Relaxed structures: Ag2HgGeS2Te2

In Ag2HgGeS2Te2, one Te atom in 8 was replaced by Br or Sb. All runs used one cell of 32 atoms, in which the atoms and the lattice relaxed.

Ag2HgGeS2Te2 (Fmm2), relaxed in HSE06:
{"group": "Fmm2", "cell": {"a": 8.425, "b": 8.744, "c": 12.11}, "sites": [["Ag", "8b", 0.25, 0.25, 0.0002], ["Ge", "4a", 0, 0, 0.7092], ["Hg", "4a", 0, 0, 0.2344], ["S", "8d", 0.2211, 0, 0.6062], ["Te", "8c", 0, 0.2264, 0.847]]}

Br substituting for Te in Ag2HgGeS2Te2 (Fmm2), 1 in 8, relaxed in PBEsol:
32
Lattice="0 8.6898 -0.0044 8.3507 4.3418 5.9061 8.3507 4.3481 -5.9105" pbc="T T T"
Te 8.368 6.36 -4.163
Te 8.198 10.997 -4.18
Hg 8.429 8.685 -2.662
Hg 12.526 13.033 -2.673
Ge 12.526 8.711 -2.588
Ge 4.175 8.619 -2.47
Ge 8.342 13.028 -2.545
Hg 4.175 4.718 -2.277
S 10.242 12.984 -1.253
S 14.811 12.984 -1.253
S 1.872 4.337 -1.181
S 6.479 4.337 -1.181
S 2.275 8.678 -1.24
S 6.076 8.678 -1.24
S 10.69 8.707 -1.23
S 14.363 8.707 -1.23
Ag 10.424 6.505 -0.223
Ag 14.628 15.195 -0.227
Ag 2.094 2.141 -0.04
Ag 1.985 6.54 0.028
Ag 6.365 6.54 0.028
Ag 6.257 10.831 -0.045
Ag 10.4 10.846 -0.023
Ag 14.652 10.846 -0.023
Te 4.175 2.319 1.734
Te 4.175 6.38 1.688
Te 8.503 6.649 1.73
Te 8.334 10.701 1.743
Te 12.526 11.034 1.687
Br 12.526 14.979 1.995
Hg 8.273 4.337 3.249
Ge 8.359 8.68 3.365

Br substituting for Te in Ag2HgGeS2Te2 (Fmm2), 1 in 8, relaxed in HSE06:
32
Lattice="0 8.786 -0.0152 8.4871 4.3826 6.0367 8.4871 4.4034 -6.0519" pbc="T T T"
Te 8.321 11.168 -4.251
Te 8.507 6.366 -4.24
Hg 8.611 8.774 -2.897
Hg 12.731 13.182 -2.772
Ge 12.731 8.815 -2.652
Ge 8.471 13.168 -2.577
Ge 4.244 8.701 -2.513
Hg 4.244 4.832 -2.226
S 2.358 8.755 -1.344
S 6.129 8.755 -1.344
S 10.887 8.839 -1.35
S 14.574 8.839 -1.35
S 10.377 13.13 -1.347
S 15.085 13.13 -1.347
S 1.86 4.382 -1.232
S 6.627 4.382 -1.232
Ag 10.499 6.617 -0.302
Ag 14.962 15.403 -0.317
Ag 2.15 2.135 -0.026
Ag 6.337 10.921 -0.042
Ag 10.594 10.986 0.014
Ag 14.868 10.986 0.014
Ag 2.021 6.63 0.071
Ag 6.466 6.63 0.071
Te 4.244 2.365 1.823
Te 4.244 6.425 1.772
Te 8.654 6.764 1.801
Te 8.467 10.748 1.797
Te 12.731 11.163 1.803
Br 12.731 15.052 2.14
Hg 8.364 4.371 3.155
Ge 8.504 8.765 3.475

Sb substituting for Te in Ag2HgGeS2Te2 (Fmm2), 1 in 8, relaxed in PBEsol:
32
Lattice="0 8.6905 0.0143 8.0769 4.3551 6.0375 8.0769 4.3354 -6.0233" pbc="T T T"
Te 8.134 6.322 -4.222
Te 7.861 10.98 -4.166
Hg 4.038 4.197 -2.736
Hg 8.014 8.612 -2.685
Hg 12.115 13.088 -2.716
Ge 8.054 4.337 -2.556
Ge 4.038 8.715 -2.582
Ge 12.115 8.732 -2.594
S 10.275 8.739 -1.253
S 13.956 8.739 -1.253
S 1.815 4.413 -1.184
S 6.262 4.413 -1.184
S 2.219 8.675 -1.175
S 5.858 8.675 -1.175
S 9.915 12.99 -1.223
S 14.315 12.99 -1.223
Ag 10.192 6.512 -0.179
Ag 14.039 15.203 -0.165
Ag 2.053 2.203 -0.13
Ag 6.024 10.893 -0.116
Ag 10.124 10.859 0.05
Ag 14.107 10.859 0.05
Ag 1.881 6.547 0.098
Ag 6.196 6.547 0.098
Sb 12.115 15.055 1.748
Te 4.038 2.387 1.797
Te 4.038 6.42 1.793
Te 8.019 10.677 1.815
Te 8.293 6.644 1.857
Te 12.115 10.988 1.929
Hg 8.139 12.967 3.353
Ge 8.1 8.692 3.482

Sb substituting for Te in Ag2HgGeS2Te2 (Fmm2), 1 in 8, relaxed in HSE06:
32
Lattice="0 8.7589 0.0117 8.2137 4.3874 6.1527 8.2137 4.3715 -6.1411" pbc="T T T"
Te 8.248 6.349 -4.253
Te 8.026 11.108 -4.205
Hg 4.107 4.294 -2.909
Hg 8.111 8.693 -2.798
Hg 12.321 13.181 -2.849
Ge 8.2 4.379 -2.58
Ge 4.107 8.796 -2.593
Ge 12.321 8.786 -2.618
S 1.807 4.437 -1.264
S 6.407 4.437 -1.264
S 10.476 8.784 -1.337
S 14.165 8.784 -1.337
S 10.066 13.095 -1.314
S 14.575 13.095 -1.314
S 2.282 8.744 -1.241
S 5.932 8.744 -1.241
Ag 2.069 2.222 -0.08
Ag 10.374 6.553 -0.121
Ag 6.145 10.981 -0.068
Ag 14.267 15.312 -0.11
Ag 10.294 10.931 0.046
Ag 14.347 10.931 0.046
Ag 1.931 6.58 0.112
Ag 6.283 6.58 0.112
Sb 12.321 15.151 1.839
Te 4.107 2.428 1.87
Te 4.107 6.421 1.874
Te 8.402 6.736 1.936
Te 8.179 10.737 1.9
Te 12.321 11.149 1.975
Hg 8.316 13.08 3.355
Ge 8.228 8.767 3.573
